Relaxed structures: BaSrHfTiO6

In BaSrHfTiO6, every Ti atom was replaced by Zr, Nb or Sn. Each began in the structure of BaSrHfTiO6, and the atoms and the lattice relaxed within its symmetry.

BaSrHfTiO6 (F-43m), relaxed in SCAN (VASP):
{"group": "F-43m", "cell": {"a": 8.068}, "sites": [["Ba", "4c", 0.25, 0.25, 0.25], ["Hf", "4a", 0, 0, 0], ["O", "24f", 0, 0, 0.2556], ["Sr", "4d", 0.25, 0.25, 0.75], ["Ti", "4b", 0, 0, 0.5]]}

BaSrHfZrO6 (F-43m), unstable to distortion according to a learned potential, relaxed in r2SCAN (our DFT code):
{"group": "F-43m", "cell": {"a": 8.326}, "sites": [["Ba", "4d", 0.25, 0.25, 0.75], ["Hf", "4a", 0, 0, 0], ["O", "24f", 0, 0, 0.2491], ["Sr", "4c", 0.25, 0.25, 0.25], ["Zr", "4b", 0, 0, 0.5]]}

BaSrHfSnO6 (F-43m), unstable to distortion according to a learned potential, relaxed in r2SCAN (our DFT code):
{"group": "F-43m", "cell": {"a": 8.242}, "sites": [["Ba", "4c", 0.25, 0.25, 0.25], ["Hf", "4a", 0, 0, 0], ["O", "24f", 0, 0, 0.2508], ["Sn", "4b", 0, 0, 0.5], ["Sr", "4d", 0.25, 0.25, 0.75]]}

BaSrHfSnO6 (F-43m), unstable to distortion according to a learned potential, relaxed in SCAN (VASP):
{"group": "F-43m", "cell": {"a": 8.211}, "sites": [["Ba", "4d", 0.25, 0.25, 0.75], ["Hf", "4a", 0, 0, 0], ["O", "24f", 0, 0, 0.2499], ["Sn", "4b", 0, 0, 0.5], ["Sr", "4c", 0.25, 0.25, 0.25]]}

BaSrHfZrO6 (F-43m), held on the lattice of BaSrHfTiO6, relaxed in r2SCAN (our DFT code):
{"group": "F-43m", "cell": {"a": 8.095}, "sites": [["Ba", "4a", 0, 0, 0], ["Hf", "4c", 0.25, 0.25, 0.25], ["O", "24g", 0.0008, 0.25, 0.25], ["Sr", "4b", 0, 0, 0.5], ["Zr", "4d", 0.25, 0.25, 0.75]]}
